Relaxed structures: TiFe2Rh

Films of TiFe2Rh with (110) faces were cut to different thicknesses. Each has the bulk's composition, and bare surfaces. The in-plane lattice was held at the bulk's, and all atoms relaxed.

The (110) surface of TiFe2Rh (F-43m), 4.2 Å film, spin-polarized, relaxed in PBEsol (doubtful):
8
Lattice="5.8849 0 0 0 4.1612 0 0 0 15.0807" pbc="T T F"
Ti 2.95 2.081 6.44
Rh 1.394 0 6.566
Fe 5.84 2.081 6.552
Fe 4.528 0 6.746
Fe 1.586 2.081 8.335
Fe 2.898 0 8.529
Rh 4.336 2.081 8.515
Ti 0.008 0 8.641

The (110) surface of TiFe2Rh (F-43m), 6.2 Å film, spin-polarized, relaxed in PBEsol (doubtful):
12
Lattice="5.8849 0 0 0 4.1612 0 0 0 17.1613" pbc="T T F"
Ti 2.939 2.081 6.488
Fe 5.846 2.081 6.511
Rh 1.435 0 6.56
Fe 4.447 0 6.632
Ti 0.026 0 8.581
Fe 2.947 0 8.581
Fe 1.538 2.081 8.581
Rh 4.406 2.081 8.581
Fe 4.447 0 10.53
Rh 1.435 0 10.602
Ti 2.939 2.081 10.673
Fe 5.846 2.081 10.65

The (110) surface of TiFe2Rh (F-43m), 8.3 Å film, spin-polarized, relaxed in PBEsol (doubtful):
16
Lattice="5.8849 0 0 0 4.1612 0 0 0 19.242" pbc="T T F"
Ti 2.943 2.081 6.462
Fe 5.849 2.081 6.504
Rh 1.424 0 6.577
Fe 4.456 0 6.666
Fe 1.5 2.081 8.543
Ti 0.008 0 8.606
Fe 2.943 0 8.556
Rh 4.416 2.081 8.577
Ti 2.95 2.081 10.636
Rh 1.474 0 10.665
Fe 4.443 0 10.699
Fe 0.001 2.081 10.686
Fe 1.513 2.081 12.576
Fe 2.906 0 12.738
Rh 4.367 2.081 12.665
Ti 0.001 0 12.78
